Relaxed structures: HfSiO4

In HfSiO4, one Hf atom in 6 was replaced by Mn, Ag or Pb. All runs used one cell of 36 atoms, in which the atoms and the lattice relaxed.

Mn substituting for Hf in HfSiO4 (I41/amd), 1 in 6, spin-polarized, relaxed in r2SCAN (VASP):
{"group": "I-4m2", "cell": {"a": 6.513, "c": 17.948}, "sites": [["Hf", "2c", 0, 0.5, 0.25], ["Hf", "4e", 0, 0, 0.1658], ["Hf", "4f", 0, 0.5, 0.5833], ["Mn", "2b", 0, 0, 0.5], ["O", "8i", 0, 0.1851, 0.9396], ["O", "8i", 0, 0.1857, 0.2725], ["O", "8i", 0, 0.1881, 0.6086], ["O", "8i", 0, 0.312, 0.4793], ["O", "8i", 0, 0.314, 0.8099], ["O", "8i", 0, 0.3149, 0.1426], ["Si", "2a", 0, 0, 0], ["Si", "2d", 0, 0.5, 0.75], ["Si", "4e", 0, 0, 0.3331], ["Si", "4f", 0, 0.5, 0.082]]}

Mn substituting for Hf in HfSiO4 (I41/amd), 1 in 6, spin-polarized, relaxed in PBEsol (GPAW):
{"group": "I-4m2", "cell": {"a": 6.554, "c": 17.961}, "sites": [["Hf", "2c", 0, 0.5, 0.25], ["Hf", "4e", 0, 0, 0.1662], ["Hf", "4f", 0, 0.5, 0.5832], ["Mn", "2b", 0, 0, 0.5], ["O", "8i", 0, 0.1848, 0.9388], ["O", "8i", 0, 0.1851, 0.2724], ["O", "8i", 0, 0.1857, 0.6056], ["O", "8i", 0, 0.3118, 0.4795], ["O", "8i", 0, 0.3148, 0.811], ["O", "8i", 0, 0.3151, 0.1437], ["Si", "2a", 0, 0, 0], ["Si", "2d", 0, 0.5, 0.75], ["Si", "4e", 0, 0, 0.334], ["Si", "4f", 0, 0.5, 0.0823]]}

Ag substituting for Hf in HfSiO4 (I41/amd), 1 in 6, spin-polarized, relaxed in r2SCAN (VASP):
{"group": "I-4m2", "cell": {"a": 6.559, "c": 18.081}, "sites": [["Ag", "2b", 0, 0, 0.5], ["Hf", "2c", 0, 0.5, 0.25], ["Hf", "4e", 0, 0, 0.1651], ["Hf", "4f", 0, 0.5, 0.5851], ["O", "8i", 0, 0.1837, 0.9391], ["O", "8i", 0, 0.186, 0.2706], ["O", "8i", 0, 0.1941, 0.6153], ["O", "8i", 0, 0.3134, 0.8092], ["O", "8i", 0, 0.3158, 0.1427], ["O", "8i", 0, 0.3239, 0.4817], ["Si", "2a", 0, 0, 0], ["Si", "2d", 0, 0.5, 0.75], ["Si", "4e", 0, 0, 0.3302], ["Si", "4f", 0, 0.5, 0.083]]}

Ag substituting for Hf in HfSiO4 (I41/amd), 1 in 6, spin-polarized, relaxed in PBEsol (GPAW):
{"group": "I-4m2", "cell": {"a": 6.597, "c": 18.131}, "sites": [["Ag", "2b", 0, 0, 0.5], ["Hf", "2c", 0, 0.5, 0.25], ["Hf", "4e", 0, 0, 0.1653], ["Hf", "4f", 0, 0.5, 0.5854], ["O", "8i", 0, 0.1835, 0.9384], ["O", "8i", 0, 0.1856, 0.2699], ["O", "8i", 0, 0.1942, 0.6145], ["O", "8i", 0, 0.3135, 0.8099], ["O", "8i", 0, 0.3162, 0.1435], ["O", "8i", 0, 0.3233, 0.4824], ["Si", "2a", 0, 0, 0], ["Si", "2d", 0, 0.5, 0.75], ["Si", "4e", 0, 0, 0.3305], ["Si", "4f", 0, 0.5, 0.0828]]}

Pb substituting for Hf in HfSiO4 (I41/amd), 1 in 6, relaxed in r2SCAN (VASP):
{"group": "I-4m2", "cell": {"a": 6.581, "c": 18.004}, "sites": [["Hf", "2c", 0, 0.5, 0.25], ["Hf", "4e", 0, 0, 0.1661], ["Hf", "4f", 0, 0.5, 0.5851], ["O", "8i", 0, 0.1842, 0.9394], ["O", "8i", 0, 0.1855, 0.2717], ["O", "8i", 0, 0.1892, 0.6107], ["O", "8i", 0, 0.3143, 0.8097], ["O", "8i", 0, 0.3155, 0.1434], ["O", "8i", 0, 0.3219, 0.479], ["Pb", "2b", 0, 0, 0.5], ["Si", "2a", 0, 0, 0], ["Si", "2d", 0, 0.5, 0.75], ["Si", "4e", 0, 0, 0.3312], ["Si", "4f", 0, 0.5, 0.0838]]}

Pb substituting for Hf in HfSiO4 (I41/amd), 1 in 6, relaxed in PBEsol (GPAW):
{"group": "I-4m2", "cell": {"a": 6.622, "c": 18.046}, "sites": [["Hf", "2c", 0, 0.5, 0.25], ["Hf", "4e", 0, 0, 0.1661], ["Hf", "4f", 0, 0.5, 0.585], ["O", "8i", 0, 0.1839, 0.9386], ["O", "8i", 0, 0.1852, 0.2711], ["O", "8i", 0, 0.1887, 0.6096], ["O", "8i", 0, 0.3145, 0.8104], ["O", "8i", 0, 0.3158, 0.1443], ["O", "8i", 0, 0.3218, 0.4798], ["Pb", "2b", 0, 0, 0.5], ["Si", "2a", 0, 0, 0], ["Si", "2d", 0, 0.5, 0.75], ["Si", "4e", 0, 0, 0.3314], ["Si", "4f", 0, 0.5, 0.0838]]}
